Hf3Mg2 (R-3m)

Hf3Mg2 was modelled from Ti3Al2 (R-3m) by replacing Al by Mg, then replacing Ti by Hf.

How was it computed?
r2SCAN: meta-GGA DFT (our DFT code), gave the structure
HSE06: hybrid DFT (VASP), at the r2SCAN geometry
PBEsol: plane-wave DFT (our DFT code), relaxed for itself

Computing times, on virtual CPUs of a shared AMD EPYC server
Method | k-points | One run
r2SCAN (our DFT code) | 9×9×9 | 56 s on 1 CPU
r2SCAN (VASP) | 9×9×9 | not given
PBEsol (our DFT code) | 9×9×9 | 37 s on 1 CPU
r2SCAN (our DFT code, second run) | 9×9×9 | 56 s on 1 CPU
TM (VASP) | 9×9×9 | not given
HSE06 (VASP) | 8×8×8 | not given
One run is the wall time to compute the 5-atom cell from scratch, at fixed geometry with those k-points, plus any analysis of its bands, orbitals and charges, which differs between methods. HSE06 (VASP) takes its exact exchange from every second k-point along each axis.

A machine-learned potential finds that this structure, once disturbed, distorts and gains at least 55 meV per atom. HSE06 tends to make a metal's bands too wide and its moments too large, so a GGA is often nearer to measurement. The density of states is a broadened average over interpolated bands, and can be 20% or more from the value at the Fermi level itself.

Where are the atoms?
data_Hf3Mg2
_symmetry_space_group_name_H-M 'R-3m'
_symmetry_Int_Tables_number 166
_cell_length_a 4.95
_cell_length_b 4.95
_cell_length_c 15.202
_cell_angle_alpha 90
_cell_angle_beta 90
_cell_angle_gamma 120
loop_
_atom_site_label
_atom_site_fract_x
_atom_site_fract_y
_atom_site_fract_z
Mg1 0 0 0.4074
Hf1 0 0 0
Hf2 0 0 0.2088

What does the calculation predict?
Property | Method and value
Formation energy (eV/atom) | r2SCAN gives 0.196, PBEsol gives 0.209
Volume per atom (Å³) | r2SCAN gives 21.50, PBEsol gives 20.93
Bulk modulus (GPa) | PBEsol gives 84
Density of states at E_F (states/eV per atom) | r2SCAN gives 1.12, HSE06 gives 0.80, PBEsol gives 1.26
Shear modulus (GPa) | PBEsol gives 28
Debye temperature from elasticity (K) | PBEsol gives 212

It has no band gap in r2SCAN, and the states at the Fermi level are mainly Hf d. It has none in HSE06 either. The hybrid HSE06 in our DFT code has no result, as its electronic state failed the program's own checks.

What is known of its stability?
At 0 K, r2SCAN finds no imaginary vibration at the zone centre, though the machine-learned potential MACE-MPA-0 finds a vibration that is very soft or unstable. In r2SCAN it is unstable against its elements.